Relaxed structures: CsTiI3

Biaxial strain was applied to CsTiI3 in the (10-10) plane. Positive strain is tensile. The atoms and the rest of the lattice relaxed, so that the only stress is the imposed one.

CsTiI3 (P63/mmc), -1% biaxial strain in the (10-10) plane, spin-polarized, relaxed in PBEsol (VASP):
{"group": "Cmcm", "cell": {"a": 8.114, "b": 14.313, "c": 6.227}, "sites": [["Cs", "4c", 0, 0.3322, 0.75], ["I", "4c", 0, 0.1657, 0.25], ["I", "8g", 0.2482, 0.4171, 0.25], ["Ti", "4a", 0, 0, 0]]}

CsTiI3 (P63/mmc), +1% biaxial strain in the (10-10) plane, spin-polarized, relaxed in PBEsol (VASP):
{"group": "Cmcm", "cell": {"a": 8.278, "b": 14.082, "c": 6.353}, "sites": [["Cs", "4c", 0, 0.3341, 0.75], ["I", "4c", 0, 0.1666, 0.25], ["I", "8g", 0.2467, 0.0832, 0.75], ["Ti", "4a", 0, 0, 0]]}

CsTiI3 (P63/mmc), +2% biaxial strain in the (10-10) plane, spin-polarized, relaxed in PBEsol (VASP):
{"group": "Cmcm", "cell": {"a": 8.36, "b": 13.966, "c": 6.416}, "sites": [["Cs", "4c", 0, 0.3346, 0.75], ["I", "4c", 0, 0.1671, 0.25], ["I", "8g", 0.244, 0.0833, 0.75], ["Ti", "4a", 0, 0, 0]]}

CsTiI3 (P63/mmc), +2% biaxial strain in the (10-10) plane, other dimensions held, spin-polarized, relaxed in PBEsol (VASP):
{"group": "Cmcm", "cell": {"a": 8.36, "b": 14.196, "c": 6.416}, "sites": [["Cs", "4c", 0, 0.3339, 0.75], ["I", "4c", 0, 0.1651, 0.25], ["I", "8g", 0.244, 0.0824, 0.75], ["Ti", "4a", 0, 0, 0]]}
